Relaxed structures: K2N2Cl

A uniaxial stress strained K2N2Cl along [100]. Positive strain is tensile. Indices refer to the conventional cell of the ordered crystal (C2/m). The atoms and the rest of the lattice relaxed, so that the only stress is the imposed one.

K2N2Cl (C2/m), relaxed in PBEsol (VASP):
{"group": "C2/m", "cell": {"a": 7.429, "b": 4.202, "c": 7.982, "beta": 112.43}, "sites": [["Cl", "2a", 0, 0, 0], ["K", "4i", 0.2301, 0, 0.7469], ["N", "4i", 0.0491, 0.5, 0.457]]}

K2N2Cl (C2/m), relaxed in LDA (SIESTA):
{"group": "C2/m", "cell": {"a": 7.127, "b": 4.072, "c": 7.852, "beta": 112.89}, "sites": [["Cl", "2a", 0, 0, 0], ["K", "4i", 0.2252, 0, 0.7447], ["N", "4i", 0.0534, 0.5, 0.4571]]}

K2N2Cl (C2/m), +0.75% uniaxial strain along [100], relaxed in r2SCAN (VASP):
{"group": "C2/m", "cell": {"a": 7.545, "b": 4.214, "c": 7.996, "beta": 112.59}, "sites": [["Cl", "2a", 0, 0, 0], ["K", "4i", 0.2287, 0, 0.7456], ["N", "4i", 0.0485, 0.5, 0.4575]]}

K2N2Cl (C2/m), +0.75% uniaxial strain along [100], relaxed in PBEsol (VASP):
{"group": "C2/m", "cell": {"a": 7.485, "b": 4.189, "c": 7.962, "beta": 112.3}, "sites": [["Cl", "2a", 0, 0, 0], ["K", "4i", 0.2306, 0, 0.747], ["N", "4i", 0.0488, 0.5, 0.4568]]}

K2N2Cl (C2/m), +0.75% uniaxial strain along [100], relaxed in LDA (SIESTA):
{"group": "C2/m", "cell": {"a": 7.18, "b": 4.054, "c": 7.832, "beta": 112.67}, "sites": [["Cl", "2a", 0, 0, 0], ["K", "4i", 0.2256, 0, 0.7448], ["N", "4i", 0.053, 0.5, 0.4569]]}

K2N2Cl (C2/m), +1.5% uniaxial strain along [100], relaxed in r2SCAN (VASP):
{"group": "C2/m", "cell": {"a": 7.599, "b": 4.202, "c": 7.977, "beta": 112.47}, "sites": [["Cl", "2a", 0, 0, 0], ["K", "4i", 0.2292, 0, 0.7457], ["N", "4i", 0.0481, 0.5, 0.4573]]}

K2N2Cl (C2/m), +1.5% uniaxial strain along [100], relaxed in PBEsol (VASP):
{"group": "C2/m", "cell": {"a": 7.539, "b": 4.178, "c": 7.943, "beta": 112.18}, "sites": [["Cl", "2a", 0, 0, 0], ["K", "4i", 0.231, 0, 0.7471], ["N", "4i", 0.0484, 0.5, 0.4566]]}

K2N2Cl (C2/m), +1.5% uniaxial strain along [100], relaxed in LDA (SIESTA):
{"group": "C2/m", "cell": {"a": 7.232, "b": 4.038, "c": 7.81, "beta": 112.48}, "sites": [["Cl", "2a", 0, 0, 0], ["K", "4i", 0.2261, 0, 0.7449], ["N", "4i", 0.0527, 0.5, 0.4567]]}

K2N2Cl (C2/m), +2.25% uniaxial strain along [100], relaxed in r2SCAN (VASP):
{"group": "C2/m", "cell": {"a": 7.656, "b": 4.19, "c": 7.958, "beta": 112.36}, "sites": [["Cl", "2a", 0, 0, 0], ["K", "4i", 0.2296, 0, 0.7458], ["N", "4i", 0.0478, 0.5, 0.4572]]}

K2N2Cl (C2/m), +2.25% uniaxial strain along [100], relaxed in PBEsol (VASP):
{"group": "C2/m", "cell": {"a": 7.595, "b": 4.167, "c": 7.923, "beta": 112.09}, "sites": [["Cl", "2a", 0, 0, 0], ["K", "4i", 0.2315, 0, 0.7472], ["N", "4i", 0.0481, 0.5, 0.4565]]}

K2N2Cl (C2/m), +2.25% uniaxial strain along [100], relaxed in LDA (SIESTA):
{"group": "C2/m", "cell": {"a": 7.285, "b": 4.022, "c": 7.788, "beta": 112.3}, "sites": [["Cl", "2a", 0, 0, 0], ["K", "4i", 0.2264, 0, 0.745], ["N", "4i", 0.0523, 0.5, 0.4565]]}

K2N2Cl (C2/m), +2.25% uniaxial strain along [100], other dimensions held, relaxed in r2SCAN (VASP):
{"group": "C2/m", "cell": {"a": 7.657, "b": 4.228, "c": 8.042, "beta": 113.18}, "sites": [["Cl", "2a", 0, 0, 0], ["K", "4i", 0.2306, 0, 0.7454], ["N", "4i", 0.0473, 0.5, 0.4575]]}

K2N2Cl (C2/m), +2.25% uniaxial strain along [100], other dimensions held, relaxed in PBEsol (VASP):
{"group": "C2/m", "cell": {"a": 7.596, "b": 4.202, "c": 8.009, "beta": 112.88}, "sites": [["Cl", "2a", 0, 0, 0], ["K", "4i", 0.2327, 0, 0.7468], ["N", "4i", 0.0475, 0.5, 0.4568]]}

K2N2Cl (C2/m), +2.25% uniaxial strain along [100], other dimensions held, relaxed in LDA (SIESTA):
{"group": "C2/m", "cell": {"a": 7.287, "b": 4.072, "c": 7.875, "beta": 113.32}, "sites": [["Cl", "2a", 0, 0, 0], ["K", "4i", 0.2279, 0, 0.7443], ["N", "4i", 0.0517, 0.5, 0.4569]]}
